Computed properties of AuInBi (R-3m)

The starting structure is a calculated one from the Alexandria database (agm003608836).

Method
PBEsol: plane-wave DFT (our DFT code), gave the structure
PET-MAD-S 1.6: machine-learned potential, relaxed for itself

Computing times, on virtual CPUs of a shared Intel Xeon server
Method | k-points | One run
PBEsol (our DFT code) | 10×10×4 | 2.1 min on 1 CPU
r2SCAN (VASP) | 10×10×4 | not given
HSE06 (our DFT code) | 10×10×4 | 87 s on 8 CPUs
PET-MAD-S 1.6 | n/a | under 1 s on 1 CPU
One run is the wall time to compute the 6-atom cell from scratch, at fixed geometry with those k-points, plus any analysis of its bands, orbitals and charges, which differs between methods.

PBEsol: This metal's shear constants change too much with the k-mesh or smearing to give. The density of states is a broadened average over interpolated bands, and can be 20% or more from the value at the Fermi level itself.

Properties
Formation energy (eV/atom): PBEsol gives −0.136, PET-MAD-S 1.6 gives −0.153
Volume per atom (Å³): PBEsol gives 25.66, PET-MAD-S 1.6 gives 25.91
Bulk modulus (GPa): PBEsol gives 63, PET-MAD-S 1.6 gives 59
Density of states at E_F (states/eV per atom): PBEsol gives 0.37
Highest phonon at Γ (cm⁻¹): PBEsol gives 143, PET-MAD-S 1.6 gives 135

It has no band gap in PBEsol. It has none in HSE06 either.

Stability
At 0 K, PBEsol finds no imaginary vibration at the zone centre.

Structure
The crystal is trigonal, R-3m (No. 166, hexagonal axes), with a = 4.562 Å, c = 25.633 Å. Its sites are In 6c (0, 0, 0.2057); Au 6c (0, 0, 0.0952); Bi 6c (0, 0, 0.3776).